Monoclinic Mg3SnSTe2Se from first principles

Mg3SnSTe2Se was modelled from Pb3SnSSe3 (Cm; itself made from PbSe by substitution) by replacing Pb by Mg, then replacing 66.7% of the Se by Te in an ordered pattern.

Method
The geometry is from HSE06 (VASP, 450 eV cutoff) under symmetry constraints. Values from r2SCAN (VASP) follow a separate relaxation.

Computing times, on virtual CPUs of a shared Intel Xeon server
Method | k-points | One run
HSE06 (VASP) | 3×3×2 | 5.8 min on 2 CPUs
r2SCAN (VASP) | 7×7×4 | 7.2 min on 2 CPUs
OFR2 (VASP) | 7×7×4 | 5.8 min on 1 CPU
MN15 (VASP) | 4×4×2 | 6 min on 8 CPUs
One run is the wall time to compute the 8-atom cell from scratch, at fixed geometry with those k-points, plus any analysis of its bands, orbitals and charges, which differs between methods. Semilocal runs correct the energies, forces and stresses of HSE06 (VASP) for a coarse k-mesh, and a single run's time leaves them out.

Spin-orbit coupling is left out of the properties listed below, though the crystal holds Te. The formation energy's elemental references include the S8 molecule. Optical values are for the mean permittivity over polarisations, from direct transitions, broadened by 0.1 eV or more, and lack excitons, local fields and phonons. They have a k-mesh of their own (10×10×6), which can leave them a few per cent off. For HSE06 they come from its own bands, often on a coarser mesh. The onset of absorption is not the band gap. In tests on known crystals, it was typically 23% too low in PBEsol and 8% too low in r2SCAN, but 9% too high with the hybrid HSE06. The HSE06 k-mesh is coarse, which can put its gap about 0.1 eV off.

Properties
Property | Method and value
Band gap (eV) | HSE06 gives 0.82, r2SCAN gives 0.70
Formation energy (eV/atom) | HSE06 gives −0.916, r2SCAN gives −0.955
Volume per atom (Å³) | HSE06 gives 24.59, r2SCAN gives 24.79
Onset of strong absorption (10 per μm), in eV | HSE06 gives 2.27, r2SCAN gives 2.02

In HSE06 the gap is indirect. MN15 typically makes a semiconductor's gap 1.1 eV too wide. The hybrid MN15 in the program VASP disagrees on the band gap, giving 2.41 eV. All-electron LDA (VWN) in the program FLEUR disagrees on the band gap, giving 0.36 eV.

Stability
Its HSE06 energy of mixing from Mg3SnSSe3 and Mg3SnSTe3 in the Cm structure is +17 meV/atom.

Structure
The crystal is monoclinic (Cm). Its primitive cell in JSON:
{"lattice_angstrom": [[6.7382, -2.0249, 0.0385], [6.7382, 2.0249, 0.0385], [-1.185, 0.0, 7.2015]], "species": ["S", "Te", "Te", "Se", "Sn", "Mg", "Mg", "Mg"], "fractional": [[0.6204, 0.6204, 0.8635], [0.113, 0.113, 0.3747], [0.8716, 0.8716, 0.6292], [0.3791, 0.3791, 0.0773], [0.7635, 0.7635, 0.2351], [0.0056, 0.0056, 0.993], [0.5112, 0.5112, 0.5505], [0.2355, 0.2355, 0.7767]]}